Crystal record: Ni3IrGe2Si2 (I4mm)

This crystal was built from Ni2GeSi (Pmm2; itself made from NiSi by substitution) by replacing 25% of the Ni by Ir in an ordered pattern.

PBE: plane-wave DFT, gave the structure
SevenNet-0: machine-learned potential, relaxed for itself
r2SCAN: meta-GGA DFT, relaxed for itself

Computing times, on virtual CPUs of a shared Intel Xeon (Granite Rapids) server
Method | k-points | One run
PBE | 9×9×9 | 1.9 min on 1 CPU
r2SCAN | 9×9×9 | 2.5 min on 1 CPU
SevenNet-0 | n/a | under 1 s on 1 CPU
One run is the wall time to compute the 8-atom cell from scratch, at fixed geometry with those k-points, plus any analysis of its bands, orbitals and charges, which differs between methods.

The density of states is a broadened average over interpolated bands, and can be 20% or more from the value at the Fermi level itself. The properties listed below are for a state with no moment on Ni.

The crystal is tetragonal (I4mm). Its primitive cell in extended XYZ format, in Å:
8
Lattice="-3.275 3.275 0 3.275 3.275 0 0 3.275 -4.904" pbc="T T T"
Si 1.638 4.913 -0.801
Si -1.638 4.913 -0.801
Ir 0 3.275 -1.64
Ni 0 6.55 -1.651
Ni 1.638 4.913 -3.262
Ni -1.638 4.913 -3.262
Ge 0 3.275 -4.15
Ge 0 6.55 -4.049

Formation energy (eV/atom): PBE gives −0.337, SevenNet-0 gives −0.367, r2SCAN gives −0.299
Volume per atom (Å³): PBE gives 13.15, SevenNet-0 gives 13.11, r2SCAN gives 12.79
Density of states within 0.4 eV of E_F (states/eV per atom): PBE gives 0.25, r2SCAN gives 0.22

It has no band gap in PBE.

At 0 K, SevenNet-0 finds a vibration that is very soft or unstable.